Relaxed structures from a DFT study of Zr on C's site in C (Fd-3m)

They can include metastable forms and reference structures, such as a clean host or a free molecule. Learned potentials proposed many of the starting structures, and made any amorphous part.

A periodic cell (C279Zr, charge +1, atomic moments summing to 0.8 μB), relaxed in r2SCAN:
280
Lattice="0 -7.1195 10.6792 -7.1195 -10.6792 0 10.6792 0 -7.1195" pbc="T T T"
Zr 3.689 -10.051 -6.872
C 9.297 -1.412 -6.698
C 4.898 -7.541 -5.777
C 6.678 -5.776 -5.782
C 8.45 -4.011 -5.784
C 8.443 -0.44 -5.792
C 2.895 -9.07 -5.453
C 5.789 -6.663 -4.887
C 7.564 -4.893 -4.89
C 5.783 -3.114 -4.892
C 9.341 -3.12 -4.894
C 7.564 -1.337 -4.893
C 2.181 -10.21 -4.822
C 4 -8.374 -4.806
C 3.113 -11.119 -3.986
C 4.893 -9.331 -3.983
C 6.675 -7.56 -4.001
C 4.895 -5.771 -3.995
C 6.676 -4.001 -4.002
C 4.894 -2.225 -4.005
C 8.456 -2.224 -4.004
C 6.671 -0.443 -4.003
C 1.282 -9.329 -3.949
C 3.11 -7.496 -3.937
C 2.221 -12.013 -3.107
C 0.42 -10.232 -3.088
C 4.001 -10.226 -3.104
C 2.212 -8.434 -3.08
C 5.783 -8.446 -3.106
C 0.439 -6.667 -3.11
C 7.564 -6.672 -3.113
C 4.003 -6.638 -3.079
C 2.224 -4.888 -3.109
C 5.787 -4.888 -3.111
C 4.006 -3.113 -3.114
C 7.566 -3.113 -3.113
C 5.787 -1.337 -3.115
C 3.113 -12.905 -2.221
C -2.217 -11.124 -2.229
C 1.328 -11.123 -2.215
C 4.891 -11.121 -2.223
C -0.459 -9.339 -2.21
C 3.107 -9.337 -2.211
C 1.324 -7.553 -2.207
C 4.89 -7.553 -2.215
C -0.448 -5.782 -2.226
C 3.114 -5.765 -2.205
C 6.673 -5.782 -2.223
C 1.335 -4.01 -2.23
C 4.896 -4.001 -2.22
C 8.455 -4.005 -2.224
C 3.118 -2.226 -2.225
C 6.677 -2.225 -2.223
C 2.223 -13.795 -1.333
C 0.443 -12.015 -1.329
C 4.001 -12.01 -1.337
C -1.338 -10.232 -1.328
C 2.218 -10.232 -1.328
C 5.779 -10.231 -1.336
C 7.557 -8.456 -1.344
C -3.095 -8.444 -1.341
C 0.437 -8.449 -1.324
C 3.999 -8.448 -1.329
C -1.333 -6.668 -1.335
C 2.221 -6.665 -1.324
C 5.779 -6.672 -1.335
C 0.445 -4.896 -1.337
C 4.004 -4.885 -1.324
C 7.564 -4.894 -1.335
C 2.228 -3.121 -1.338
C 5.787 -3.114 -1.334
C 4.014 -1.337 -1.337
C 4.893 -12.897 -0.455
C -3.986 -11.124 -0.45
C 6.659 -7.567 -0.458
C 8.451 -5.79 -0.451
C 1.337 -2.242 -0.454
C 3.117 -14.686 -0.447
C 1.334 -12.906 -0.442
C -0.446 -11.123 -0.442
C 3.11 -11.124 -0.444
C -2.221 -9.339 -0.442
C 1.329 -9.341 -0.44
C 4.886 -9.344 -0.446
C -0.447 -7.558 -0.439
C 3.11 -7.56 -0.44
C -3.958 -7.516 -0.44
C -2.215 -5.771 -0.445
C 1.333 -5.781 -0.439
C 4.893 -5.782 -0.442
C -0.445 -4.011 -0.449
C 3.118 -4.002 -0.44
C 6.675 -4.006 -0.443
C 4.9 -2.227 -0.444
C 0.445 -13.796 0.447
C 4.007 -13.782 0.431
C -1.334 -12.014 0.446
C 2.221 -12.014 0.447
C 5.781 -12.011 0.439
C -3.108 -10.23 0.447
C 0.442 -10.233 0.448
C 3.998 -10.234 0.443
C 2.22 -8.452 0.448
C 5.772 -8.457 0.439
C -4.824 -8.401 0.438
C -1.333 -8.449 0.449
C 0.443 -6.671 0.449
C 4.001 -6.673 0.446
C 7.541 -6.681 0.421
C -3.09 -6.648 0.446
C -1.33 -4.891 0.444
C 2.225 -4.893 0.447
C 5.785 -4.896 0.446
C 9.344 -4.899 0.444
C 0.447 -3.123 0.44
C 4.012 -3.118 0.448
C 2.239 -1.344 0.445
C 1.338 -14.689 1.338
C -3.991 -12.915 1.329
C -0.445 -12.905 1.336
C 3.115 -12.903 1.334
C -2.222 -11.122 1.336
C 1.332 -11.124 1.336
C 4.887 -11.125 1.33
C 6.655 -9.356 1.324
C -3.988 -9.334 1.34
C -0.446 -9.342 1.337
C 3.11 -9.344 1.334
C -2.217 -7.555 1.338
C 1.333 -7.562 1.337
C 4.888 -7.566 1.333
C 8.4 -7.594 1.28
C -0.444 -5.782 1.338
C 3.113 -5.783 1.335
C 6.669 -5.791 1.331
C 10.244 -5.806 1.313
C 1.336 -4.007 1.336
C 4.897 -4.008 1.333
C -0.446 -2.244 1.331
C -5.699 -11.2 1.414
C 9.284 -6.737 2.149
C 4.051 -15.54 2.192
C -1.337 -13.795 2.223
C 2.223 -13.794 2.227
C -6.669 -12.026 2.238
C -3.114 -12.01 2.224
C 0.442 -12.013 2.224
C 4.001 -12.013 2.223
C -4.884 -10.23 2.237
C -1.334 -10.232 2.226
C 2.222 -10.234 2.223
C 5.773 -10.242 2.22
C 0.445 -8.453 2.225
C 4 -8.456 2.223
C 7.532 -8.476 2.211
C -3.107 -8.448 2.229
C -1.332 -6.671 2.229
C 2.224 -6.674 2.225
C 5.777 -6.677 2.222
C 0.445 -4.895 2.226
C 4.003 -4.895 2.223
C 7.562 -4.898 2.223
C 2.224 -3.116 2.224
C 1.311 -16.48 3.126
C -0.451 -14.683 3.114
C 3.123 -14.666 3.134
C -5.791 -12.917 3.129
C -2.227 -12.902 3.112
C 1.33 -12.9 3.117
C 4.893 -12.898 3.114
C -3.995 -11.113 3.127
C -0.448 -11.123 3.114
C 3.112 -11.123 3.112
C 6.658 -11.137 3.111
C 8.399 -9.403 3.099
C -2.222 -9.341 3.117
C 1.334 -9.344 3.113
C 4.889 -9.347 3.111
C -0.443 -7.563 3.116
C 3.113 -7.565 3.112
C 6.659 -7.573 3.109
C -2.225 -5.784 3.118
C 1.335 -5.784 3.114
C 4.89 -5.785 3.112
C -0.445 -4.008 3.117
C 3.114 -4.005 3.113
C -1.341 -15.573 4.001
C -3.118 -13.791 4
C 0.419 -13.774 4.005
C 4.008 -13.779 4.014
C -4.897 -12.011 4.006
C -1.343 -12.01 4.002
C 2.222 -12.009 4.004
C 5.779 -12.016 4.005
C 7.538 -10.261 4.003
C -3.112 -10.23 4.009
C 0.444 -10.234 4.001
C 4.002 -10.235 4.002
C -1.333 -8.453 4.003
C 2.225 -8.456 4.001
C 5.777 -8.459 4.003
C 0.446 -6.674 4.003
C 4.003 -6.676 4.001
C 7.549 -6.68 4.006
C -1.335 -4.895 4.005
C 2.225 -4.896 4.003
C 0.444 -3.122 4.012
C 2.167 -15.504 4.062
C -0.456 -16.461 4.895
C -2.229 -14.682 4.889
C 1.283 -14.632 4.919
C -4.008 -12.902 4.891
C -0.46 -12.896 4.889
C 3.11 -12.89 4.902
C -2.228 -11.122 4.891
C 1.332 -11.123 4.891
C 4.893 -11.121 4.895
C -4.009 -9.341 4.894
C -0.447 -9.347 4.889
C 3.115 -9.346 4.89
C 6.668 -9.348 4.892
C -2.227 -7.565 4.891
C 1.336 -7.566 4.889
C 4.892 -7.566 4.891
C -0.445 -5.786 4.892
C 3.116 -5.785 4.89
C 1.334 -4.008 4.895
C -3.113 -15.573 5.776
C 0.416 -15.562 5.801
C -4.896 -13.792 5.779
C -1.346 -13.789 5.781
C 2.215 -13.761 5.806
C -3.119 -12.013 5.78
C 0.436 -12.015 5.776
C 4.005 -12.006 5.789
C -1.338 -10.242 5.774
C 2.227 -10.235 5.779
C 0.447 -8.459 5.775
C 4.005 -8.458 5.78
C -1.336 -6.677 5.778
C 2.228 -6.678 5.778
C 5.785 -6.674 5.779
C 0.446 -4.898 5.782
C -2.215 -16.462 6.662
C -4.002 -14.681 6.664
C -0.46 -14.674 6.681
C -2.232 -12.904 6.67
C 1.326 -12.888 6.682
C -4.011 -11.124 6.668
C -0.449 -11.139 6.655
C 3.114 -11.12 6.677
C -2.235 -9.355 6.654
C 1.335 -9.352 6.662
C -0.448 -7.574 6.658
C 3.121 -7.566 6.665
C 1.34 -5.787 6.664
C -3.09 -17.353 7.54
C -4.882 -15.573 7.545
C 0.444 -10.267 7.53
C -1.346 -8.479 7.528
C 0.451 -6.687 7.548
C -1.339 -15.569 7.566
C -3.117 -13.792 7.559
C -1.34 -12.021 7.554
C -3.123 -10.24 7.555
C 2.231 -8.461 7.555
C -3.958 -16.466 8.41
C -5.773 -14.656 8.424
C -4.006 -12.899 8.447
C -2.235 -11.138 8.441
C -0.45 -9.412 8.385
C 1.339 -7.57 8.434
C -2.221 -14.676 8.452
C -4.825 -17.343 9.298
C -4.885 -13.777 9.341
C -3.119 -12.017 9.339
C -1.347 -10.268 9.323
C 0.439 -8.544 9.267
C -0.679 -7.906 9.953
C -5.521 -16.299 10.079

A periodic cell (C127Zr), relaxed in r2SCAN:
128
Lattice="7.1195 -7.1195 0 7.1195 0 7.1195 0 -7.1195 7.1195" pbc="T T T"
C 4.875 -3.954 1.309
C 3.157 -2.233 1.303
C 1.552 -0.598 1.475
C 6.462 -5.528 1.564
C 7.606 -8.468 2.229
C 4.004 -4.875 2.207
C 2.242 -3.106 2.201
C 5.749 -6.629 2.257
C 6.695 -7.543 3.1
C 4.875 -5.774 3.128
C 8.471 -5.771 3.099
C 3.127 -3.989 3.089
C 6.696 -3.955 3.127
C 1.347 -2.23 3.11
C 4.91 -2.207 3.087
C 3.156 -0.423 3.112
C 7.583 -10.218 3.979
C 5.802 -8.439 3.982
C 9.361 -8.44 3.986
C 4.018 -6.658 3.983
C 7.581 -6.658 3.987
C 2.244 -4.878 3.971
C 5.795 -4.876 3.996
C 4.018 -3.1 3.98
C 3.162 -5.776 4.843
C 1.351 -3.966 4.846
C 6.695 -2.246 4.835
C 4.875 -0.429 4.834
C 6.694 -9.33 4.871
C 4.915 -7.55 4.871
C 8.472 -7.55 4.873
C 6.692 -5.769 4.876
C 10.251 -5.771 4.871
C 4.912 -3.992 4.873
C 8.473 -3.991 4.872
C 3.127 -2.209 4.869
C 7.616 -11.966 5.727
C 2.293 -6.64 5.72
C 5.803 -10.221 5.762
C 9.363 -10.211 5.758
C 4.028 -8.441 5.76
C 7.581 -8.439 5.761
C 11.123 -8.446 5.755
C 5.803 -6.661 5.762
C 9.358 -6.66 5.762
C 4.032 -4.878 5.758
C 7.582 -4.882 5.762
C 5.795 -3.115 5.756
C 6.463 -0.685 6.411
C 1.587 -5.582 6.464
C 3.148 -7.551 6.649
C 10.245 -7.552 6.649
C 4.918 -5.77 6.65
C 6.692 -3.995 6.649
C 6.699 -11.102 6.66
C 4.915 -9.331 6.651
C 8.473 -9.326 6.65
C 6.694 -7.55 6.65
C 8.471 -5.771 6.651
C 12.021 -5.779 6.659
C 3.163 -3.962 6.657
C 10.252 -3.992 6.652
C 4.875 -2.247 6.654
C 8.471 -2.219 6.651
Zr 7.464 -13.746 7.509
C 9.413 -11.958 7.521
C 4.017 -10.216 7.543
C 7.582 -10.213 7.543
C 11.138 -10.222 7.538
C 12.868 -8.496 7.511
C 5.804 -8.439 7.54
C 9.358 -8.439 7.541
C 4.03 -6.66 7.54
C 7.581 -6.661 7.54
C 11.13 -6.661 7.542
C 5.803 -4.882 7.541
C 9.358 -4.882 7.54
C 7.581 -3.106 7.538
C 5.75 -11.948 7.576
C 2.283 -8.474 7.557
C 8.472 -11.102 8.429
C 6.692 -9.325 8.432
C 10.251 -9.33 8.43
C 4.918 -7.55 8.43
C 8.471 -7.55 8.43
C 12.021 -7.545 8.425
C 3.148 -5.768 8.431
C 6.694 -5.771 8.43
C 10.245 -5.769 8.432
C 4.915 -3.991 8.43
C 8.472 -3.993 8.43
C 6.695 -2.219 8.424
C 11.147 -11.999 9.321
C 5.794 -10.205 9.325
C 9.361 -10.218 9.321
C 12.922 -10.221 9.32
C 4.028 -8.441 9.321
C 7.581 -8.439 9.319
C 11.139 -8.44 9.32
C 5.803 -6.66 9.319
C 9.358 -6.661 9.319
C 7.581 -4.881 9.319
C 9.402 -13.797 9.353
C 7.56 -11.949 9.373
C 10.254 -11.11 10.21
C 8.472 -9.33 10.21
C 12.034 -9.329 10.209
C 6.692 -7.552 10.205
C 10.251 -7.55 10.21
C 4.915 -5.771 10.21
C 8.473 -5.77 10.206
C 6.694 -3.991 10.21
C 11.136 -13.782 11.096
C 9.361 -11.999 11.103
C 12.923 -12.002 11.101
C 7.578 -10.22 11.101
C 11.142 -10.221 11.101
C 5.794 -8.445 11.085
C 9.361 -8.441 11.098
C 7.583 -6.663 11.094
C 12.035 -11.113 11.993
C 10.254 -9.331 11.991
C 8.472 -7.548 11.983
C 6.699 -5.78 11.982
C 12.87 -13.816 12.829
C 7.56 -8.492 12.83
C 11.14 -12.001 12.881
C 9.362 -10.223 12.88

A periodic cell (C127Zr, charge +2), relaxed in HSE06:
128
Lattice="7.1195 -7.1195 0 7.1195 0 7.1195 0 -7.1195 7.1195" pbc="T T T"
C 3.13 -2.237 1.325
C 4.854 -3.958 1.358
C 1.486 -0.528 1.408
C 6.459 -5.426 1.688
C 7.588 -8.462 2.229
C 3.981 -4.881 2.236
C 2.224 -3.115 2.22
C 5.757 -6.633 2.292
C 6.692 -7.55 3.128
C 8.474 -5.778 3.135
C 3.1 -3.999 3.118
C 1.336 -2.234 3.121
C 4.881 -2.217 3.105
C 3.129 -0.437 3.124
C 4.854 -5.758 3.158
C 6.659 -3.953 3.164
C 7.569 -10.234 4.003
C 5.792 -8.451 4.004
C 9.343 -8.452 4.002
C 4.003 -6.676 4.01
C 7.575 -6.666 4.015
C 2.223 -4.898 4.003
C 5.775 -4.883 4.032
C 3.997 -3.115 4.002
C 6.659 -2.277 4.841
C 4.855 -0.472 4.847
C 6.685 -9.342 4.894
C 4.906 -7.563 4.894
C 8.46 -7.563 4.897
C 3.129 -5.792 4.881
C 6.679 -5.782 4.902
C 10.247 -5.788 4.897
C 1.336 -3.996 4.884
C 4.881 -4.013 4.9
C 8.468 -4.009 4.896
C 3.1 -2.231 4.887
C 7.589 -12.006 5.776
C 5.792 -10.232 5.785
C 9.343 -10.235 5.785
C 4.019 -8.456 5.781
C 7.569 -8.451 5.785
C 11.1 -8.469 5.769
C 2.26 -6.674 5.767
C 5.79 -6.674 5.787
C 9.347 -6.674 5.783
C 4.004 -4.9 5.788
C 7.571 -4.897 5.784
C 5.775 -3.145 5.771
C 6.459 -0.804 6.318
C 1.485 -5.702 6.596
C 4.854 -2.272 6.646
C 6.691 -11.107 6.686
C 4.905 -9.342 6.673
C 8.46 -9.339 6.674
C 3.137 -7.569 6.669
C 6.681 -7.563 6.673
C 10.229 -7.569 6.668
C 4.901 -5.787 6.674
C 8.46 -5.786 6.673
C 12.007 -5.8 6.688
C 3.13 -3.992 6.68
C 6.679 -4.016 6.669
C 10.247 -4.011 6.676
C 8.475 -2.251 6.666
C 12.875 -8.526 7.521
Zr 7.125 -13.799 7.56
C 9.382 -11.995 7.562
C 5.756 -11.943 7.603
C 4.004 -10.228 7.561
C 7.575 -10.221 7.571
C 11.124 -10.241 7.563
C 2.263 -8.474 7.562
C 5.79 -8.45 7.563
C 9.347 -8.453 7.564
C 4.015 -6.675 7.562
C 7.569 -6.675 7.562
C 11.112 -6.675 7.562
C 5.79 -4.899 7.562
C 9.347 -4.896 7.561
C 7.575 -3.129 7.553
C 10.247 -9.339 8.449
C 12.007 -7.55 8.437
C 6.691 -2.243 8.438
C 8.475 -11.099 8.459
C 6.679 -9.334 8.455
C 4.901 -7.563 8.45
C 8.46 -7.563 8.451
C 3.136 -5.78 8.456
C 6.681 -5.786 8.451
C 10.229 -5.781 8.456
C 4.905 -4.007 8.451
C 8.46 -4.01 8.451
C 11.138 -12.013 9.344
C 9.363 -10.223 9.346
C 12.912 -10.238 9.339
C 7.572 -8.452 9.34
C 11.137 -8.454 9.342
C 4.004 -8.449 9.337
C 5.79 -6.675 9.338
C 9.347 -6.676 9.341
C 7.568 -4.898 9.339
C 9.379 -13.795 9.357
C 7.601 -11.935 9.42
C 5.775 -10.205 9.353
C 10.252 -11.123 10.234
C 8.468 -9.34 10.229
C 12.031 -9.343 10.229
C 6.679 -7.568 10.222
C 10.246 -7.561 10.227
C 4.905 -5.786 10.231
C 8.46 -5.786 10.227
C 6.686 -4.007 10.23
C 11.123 -13.794 11.115
C 9.363 -12.011 11.131
C 12.912 -12.018 11.12
C 7.585 -10.234 11.122
C 11.139 -10.235 11.122
C 5.775 -8.466 11.093
C 9.363 -8.458 11.113
C 7.575 -6.684 11.109
C 12.031 -11.127 12.014
C 10.251 -9.347 12.01
C 8.474 -7.571 11.989
C 6.692 -5.799 11.996
C 12.877 -13.836 12.832
C 7.602 -8.534 12.824
C 11.138 -12.015 12.902
C 9.363 -10.246 12.898

A periodic cell (C127Zr, charge +1, net moment 1 μB), relaxed in HSE06:
128
Lattice="7.1195 -7.1195 0 7.1195 0 7.1195 0 -7.1195 7.1195" pbc="T T T"
C 3.12 -2.23 1.324
C 4.854 -3.963 1.352
C 1.421 -0.513 1.395
C 6.462 -5.51 1.665
C 7.578 -8.466 2.23
C 3.987 -4.89 2.236
C 2.223 -3.115 2.219
C 5.756 -6.659 2.289
C 6.686 -7.566 3.129
C 8.466 -5.783 3.129
C 3.109 -4.002 3.113
C 1.332 -2.234 3.118
C 4.887 -2.221 3.106
C 3.12 -0.439 3.113
C 4.865 -5.782 3.152
C 6.678 -3.964 3.158
C 7.571 -10.235 4
C 5.793 -8.46 4.01
C 9.342 -8.454 3.999
C 4.012 -6.679 4.005
C 7.571 -6.674 4.012
C 2.234 -4.899 3.995
C 5.783 -4.891 4.024
C 4.003 -3.117 4.002
C 6.677 -2.274 4.848
C 4.853 -0.468 4.846
C 6.686 -9.35 4.898
C 4.906 -7.57 4.896
C 8.46 -7.567 4.896
C 3.152 -5.795 4.866
C 6.681 -5.787 4.901
C 10.242 -5.791 4.896
C 1.349 -3.989 4.873
C 4.896 -4.013 4.897
C 8.466 -4.012 4.897
C 3.108 -2.228 4.886
C 2.292 -6.669 5.747
C 7.616 -11.988 5.756
C 5.794 -10.241 5.789
C 9.354 -10.229 5.783
C 4.019 -8.461 5.785
C 7.57 -8.457 5.787
C 11.106 -8.471 5.774
C 5.792 -6.679 5.787
C 9.347 -6.679 5.785
C 4.019 -4.897 5.782
C 7.572 -4.901 5.785
C 5.782 -3.14 5.775
C 6.453 -0.787 6.393
C 1.595 -5.64 6.534
C 6.694 -11.113 6.694
C 4.905 -9.349 6.677
C 8.464 -9.343 6.674
C 3.137 -7.571 6.67
C 6.683 -7.568 6.675
C 10.232 -7.573 6.671
C 4.907 -5.789 6.674
C 8.461 -5.79 6.674
C 12.003 -5.805 6.689
C 3.153 -3.979 6.68
C 6.681 -4.016 6.671
C 10.243 -4.012 6.676
C 4.863 -2.27 6.666
C 8.466 -2.245 6.668
Zr 7.22 -13.606 7.363
C 12.872 -8.526 7.544
C 9.414 -11.975 7.557
C 5.734 -11.948 7.617
C 3.996 -10.225 7.566
C 7.577 -10.226 7.573
C 11.132 -10.24 7.564
C 2.239 -8.464 7.564
C 5.791 -8.456 7.564
C 9.35 -8.458 7.566
C 4.017 -6.677 7.563
C 7.571 -6.679 7.564
C 11.117 -6.683 7.567
C 5.793 -4.902 7.564
C 9.347 -4.9 7.563
C 7.571 -3.128 7.559
C 12.018 -7.562 8.446
C 8.47 -11.112 8.457
C 6.68 -9.34 8.457
C 10.247 -9.346 8.453
C 4.902 -7.566 8.451
C 8.462 -7.568 8.453
C 3.138 -5.783 8.456
C 6.682 -5.79 8.453
C 10.233 -5.787 8.457
C 4.906 -4.011 8.455
C 8.46 -4.011 8.452
C 6.685 -2.245 8.45
C 9.358 -13.799 9.347
C 11.139 -12.019 9.347
C 9.359 -10.232 9.348
C 12.913 -10.245 9.345
C 4.002 -8.451 9.336
C 7.573 -8.457 9.343
C 11.136 -8.46 9.345
C 5.791 -6.679 9.341
C 9.35 -6.681 9.343
C 7.57 -4.902 9.342
C 7.577 -11.951 9.417
C 5.78 -10.215 9.354
C 10.249 -11.129 10.237
C 12.029 -9.35 10.235
C 8.466 -9.347 10.233
C 6.68 -7.573 10.225
C 10.247 -7.568 10.231
C 4.905 -5.792 10.234
C 8.464 -5.79 10.228
C 6.686 -4.013 10.235
C 11.115 -13.8 11.109
C 9.356 -12.018 11.13
C 12.914 -12.024 11.127
C 7.576 -10.239 11.124
C 11.136 -10.24 11.126
C 5.779 -8.47 11.099
C 9.359 -8.462 11.119
C 7.576 -6.688 11.111
C 12.03 -11.134 12.019
C 10.248 -9.351 12.015
C 8.468 -7.571 11.999
C 6.694 -5.81 11.999
C 12.85 -13.854 12.831
C 7.575 -8.534 12.838
C 11.134 -12.021 12.906
C 9.356 -10.246 12.903

A periodic cell (C127Zr), relaxed in HSE06:
128
Lattice="7.1195 -7.1195 0 7.1195 0 7.1195 0 -7.1195 7.1195" pbc="T T T"
C 3.105 -2.228 1.343
C 4.847 -3.972 1.37
C 1.396 -0.51 1.413
C 6.455 -5.582 1.662
C 7.555 -8.459 2.245
C 2.207 -3.112 2.239
C 5.719 -6.663 2.321
C 3.975 -4.894 2.257
C 6.66 -7.567 3.148
C 8.444 -5.785 3.148
C 3.098 -4.001 3.13
C 1.313 -2.227 3.133
C 4.877 -2.223 3.129
C 3.104 -0.437 3.133
C 4.846 -5.797 3.177
C 6.67 -3.972 3.176
C 7.558 -10.228 4.015
C 5.776 -8.463 4.032
C 9.327 -8.452 4.018
C 3.995 -6.679 4.028
C 7.552 -6.678 4.032
C 2.225 -4.895 4.009
C 5.767 -4.895 4.041
C 3.991 -3.117 4.023
C 6.669 -9.352 4.919
C 4.889 -7.573 4.919
C 8.443 -7.567 4.916
C 3.145 -5.796 4.879
C 6.664 -5.789 4.921
C 10.226 -5.794 4.918
C 1.34 -3.975 4.881
C 4.888 -4.011 4.918
C 8.448 -4.014 4.919
C 6.671 -2.269 4.879
C 3.098 -2.224 4.907
C 4.848 -0.463 4.878
C 7.62 -11.968 5.754
C 5.78 -10.245 5.812
C 9.344 -10.223 5.8
C 4.003 -8.464 5.808
C 7.555 -8.458 5.807
C 11.095 -8.471 5.8
C 2.29 -6.662 5.755
C 5.777 -6.681 5.808
C 9.331 -6.681 5.808
C 4.01 -4.894 5.8
C 7.554 -4.902 5.808
C 5.768 -3.135 5.801
C 1.628 -5.596 6.501
C 6.458 -0.755 6.49
C 6.683 -11.118 6.714
C 4.889 -9.352 6.699
C 8.449 -9.344 6.695
C 3.122 -7.569 6.689
C 6.667 -7.57 6.697
C 10.218 -7.575 6.695
C 4.892 -5.789 6.694
C 8.445 -5.791 6.697
C 11.99 -5.808 6.713
C 3.146 -3.973 6.701
C 6.665 -4.016 6.695
C 10.226 -4.013 6.699
C 4.846 -2.271 6.703
C 8.445 -2.242 6.69
Zr 7.267 -13.533 7.315
C 5.717 -11.965 7.648
C 9.408 -11.968 7.568
C 3.982 -10.229 7.59
C 7.561 -10.231 7.593
C 11.114 -10.242 7.585
C 2.218 -8.46 7.586
C 5.777 -8.459 7.586
C 9.333 -8.46 7.588
C 12.839 -8.533 7.569
C 4.002 -6.678 7.583
C 7.555 -6.681 7.587
C 11.102 -6.687 7.593
C 5.777 -4.902 7.587
C 9.331 -4.902 7.587
C 7.552 -3.126 7.583
C 8.447 -11.124 8.475
C 10.226 -9.352 8.477
C 6.666 -9.344 8.48
C 4.888 -7.568 8.473
C 8.446 -7.571 8.476
C 11.997 -7.571 8.476
C 3.121 -5.784 8.474
C 6.667 -5.791 8.476
C 10.218 -5.79 8.48
C 4.889 -4.013 8.478
C 8.443 -4.01 8.473
C 6.66 -2.243 8.473
C 9.337 -13.8 9.365
C 7.539 -11.968 9.436
C 11.122 -12.021 9.369
C 5.768 -10.222 9.376
C 9.337 -10.24 9.369
C 12.896 -10.247 9.369
C 3.988 -8.452 9.358
C 7.556 -8.46 9.366
C 11.112 -8.464 9.369
C 5.777 -6.681 9.364
C 9.333 -6.683 9.366
C 7.555 -4.902 9.364
C 6.665 -7.574 10.25
C 8.45 -5.79 10.25
C 10.229 -11.133 10.259
C 8.447 -9.352 10.257
C 12.009 -9.354 10.259
C 10.226 -7.572 10.258
C 4.889 -5.794 10.257
C 6.67 -4.013 10.257
C 11.102 -13.804 11.134
C 7.553 -10.242 11.148
C 11.118 -10.244 11.15
C 5.768 -8.47 11.128
C 9.337 -8.464 11.146
C 7.561 -6.688 11.136
C 9.337 -12.022 11.152
C 12.899 -12.026 11.15
C 12.012 -11.138 12.043
C 10.229 -9.354 12.039
C 8.447 -7.57 12.03
C 6.684 -5.808 12.023
C 12.838 -13.862 12.871
C 11.117 -12.025 12.931
C 9.337 -10.247 12.927
C 7.54 -8.53 12.875

A periodic cell (C127Zr, charge -1, net moment 1 μB), relaxed in HSE06:
128
Lattice="7.1195 -7.1195 0 7.1195 0 7.1195 0 -7.1195 7.1195" pbc="T T T"
C 4.859 -3.971 1.327
C 3.15 -2.253 1.324
C 1.564 -0.631 1.515
C 6.441 -5.543 1.572
C 7.597 -8.482 2.246
C 3.989 -4.89 2.228
C 2.229 -3.122 2.223
C 5.732 -6.641 2.27
C 6.684 -7.554 3.11
C 4.86 -5.792 3.145
C 8.457 -5.792 3.111
C 3.112 -4.007 3.112
C 6.687 -3.977 3.141
C 1.33 -2.246 3.13
C 4.9 -2.224 3.11
C 3.15 -0.438 3.136
C 7.57 -10.236 4.002
C 5.79 -8.454 4
C 9.348 -8.457 4.006
C 4.005 -6.673 4.004
C 7.568 -6.674 4
C 2.229 -4.896 3.997
C 5.781 -4.893 4.012
C 4.005 -3.117 4.001
C 6.68 -9.346 4.891
C 4.903 -7.566 4.89
C 8.458 -7.566 4.892
C 3.15 -5.795 4.867
C 6.679 -5.785 4.892
C 10.237 -5.788 4.89
C 1.331 -3.987 4.873
C 4.9 -4.01 4.894
C 8.459 -4.007 4.891
C 6.686 -2.257 4.863
C 3.111 -2.228 4.891
C 4.859 -0.443 4.858
C 2.281 -6.653 5.745
C 7.598 -11.99 5.758
C 5.79 -10.238 5.784
C 9.349 -10.231 5.781
C 4.016 -8.457 5.781
C 7.567 -8.456 5.782
C 11.108 -8.463 5.775
C 5.792 -6.677 5.781
C 9.343 -6.676 5.781
C 4.019 -4.894 5.779
C 7.567 -4.897 5.781
C 5.781 -3.129 5.777
C 6.44 -0.692 6.432
C 1.568 -5.6 6.486
C 6.683 -11.125 6.684
C 4.902 -9.348 6.672
C 8.458 -9.345 6.672
C 3.138 -7.567 6.671
C 6.68 -7.567 6.671
C 10.23 -7.569 6.67
C 4.907 -5.787 6.671
C 8.457 -5.786 6.671
C 12.005 -5.793 6.679
C 3.15 -3.981 6.68
C 6.679 -4.009 6.67
C 10.237 -4.006 6.672
C 4.858 -2.263 6.676
C 8.458 -2.228 6.677
C 9.401 -11.978 7.538
C 12.849 -8.509 7.526
Zr 7.477 -13.794 7.559
C 5.731 -11.965 7.598
C 4.004 -10.234 7.566
C 7.568 -10.235 7.564
C 11.124 -10.239 7.557
C 2.281 -8.494 7.585
C 5.791 -8.457 7.561
C 9.343 -8.457 7.562
C 4.02 -6.677 7.561
C 7.567 -6.677 7.562
C 11.114 -6.677 7.562
C 5.791 -4.897 7.562
C 9.344 -4.897 7.561
C 7.568 -3.118 7.559
C 8.458 -11.125 8.447
C 12.005 -7.561 8.445
C 6.683 -2.228 8.439
C 6.679 -9.345 8.454
C 10.237 -9.348 8.451
C 4.906 -7.567 8.452
C 8.457 -7.567 8.453
C 3.138 -5.786 8.451
C 6.68 -5.787 8.452
C 10.23 -5.785 8.454
C 4.902 -4.006 8.451
C 8.458 -4.008 8.451
C 11.136 -12.016 9.342
C 5.781 -10.225 9.346
C 9.347 -10.236 9.341
C 12.91 -10.235 9.339
C 4.019 -8.459 9.344
C 7.567 -8.456 9.342
C 11.124 -8.456 9.34
C 5.791 -6.677 9.342
C 9.343 -6.677 9.342
C 7.567 -4.897 9.341
C 9.399 -13.82 9.377
C 7.544 -11.975 9.382
C 10.24 -11.127 10.231
C 8.459 -9.347 10.232
C 12.021 -9.344 10.229
C 6.679 -7.568 10.23
C 10.237 -7.566 10.232
C 4.902 -5.787 10.233
C 8.458 -5.787 10.232
C 6.68 -4.007 10.232
C 11.124 -13.8 11.119
C 9.346 -12.017 11.121
C 12.91 -12.019 11.124
C 7.562 -10.236 11.122
C 11.129 -10.236 11.121
C 5.781 -8.461 11.111
C 9.346 -8.456 11.122
C 7.568 -6.679 11.123
C 12.021 -11.129 12.014
C 10.24 -9.346 12.012
C 8.457 -7.561 12.012
C 6.684 -5.8 12.014
C 12.85 -13.833 12.853
C 11.124 -12.018 12.903
C 9.346 -10.237 12.902
C 7.544 -8.498 12.861
